Crystal record: Pb2SeS3 (Pmc21)

Pb2SeS3 was built from PbSe2 (I4/mcm) by replacing 75% of the Se by S in an ordered pattern, then rearranging the S and Se atoms into a pattern of space group Pmc21.

VASP relaxed the cell in HSE06, with PBE PAW potentials (S, Se, Pb_d), a 450 eV cutoff, Gaussian smearing of 0.1 eV, 25% exact exchange screened at 0.2 1/Å, and energies, forces and stresses corrected to twice the k-points along each axis by r2SCAN's change. That geometry also served for v2-sregTM (VASP). A copy was also relaxed with r2SCAN (VASP) and the machine-learned potential PET-MAD-S 1.6.

Computing times, on virtual CPUs of a shared AMD EPYC server
Method | k-points | One run
HSE06 (VASP) | 3×3×2 | 9 min on 16 CPUs
r2SCAN (VASP) | 5×5×4 | 5.9 min on 2 CPUs
v2-sregTM (VASP) | 5×5×4 | 7.2 min on 1 CPU
PET-MAD-S 1.6 | n/a | under 1 s on 1 CPU
One run is the wall time to compute the 12-atom cell from scratch, at fixed geometry with those k-points, plus any analysis of its bands, orbitals and charges, which differs between methods. Semilocal runs correct the energies, forces and stresses of HSE06 (VASP) for a coarse k-mesh, and a single run's time leaves them out.

Spin-orbit coupling is left out of the properties listed below, though the crystal holds Pb. The formation energy's elemental references include the S8 molecule. v2-sregTM is a simplified and regularised form of Tao and Mo's meta-GGA. v2-sregTM typically makes a semiconductor's gap 0.9 eV too narrow. The HSE06 k-mesh is coarse, which can put its gap about 0.05 eV off.

Property | HSE06 | r2SCAN | PET-MAD-S 1.6 | v2-sregTM
Band gap (eV) | 0.51 | 0.24 | n/a | 0.16
Formation energy (eV/atom) | −0.313 | −0.407 | −0.415 | n/a
Volume per atom (Å³) | 24.50 | 24.67 | 24.80 | n/a
Bulk modulus (GPa) | n/a | n/a | 50 | n/a

In HSE06 the valence edge is mainly S p and Pb s.

At 0 K, PET-MAD-S 1.6 finds it unstable, with imaginary vibration in a supercell of 48 atoms (down to 27i cm⁻¹).

Orthorhombic, Pmc21 (No. 26), with a = 7.624 Å, b = 6.220 Å, c = 6.201 Å
S 2a (0, 0.379, 0.132), 2b (1/2, 0.131, 0.117), 2b (1/2, 0.634, 0.382)
Se 2a (0, 0.127, 0.879)
Pb 4c (0.255, 0.256, 0.497)

Pb has 6 S at 3.08 to 3.14 and 2 Se at 3.16 to 3.17 Å.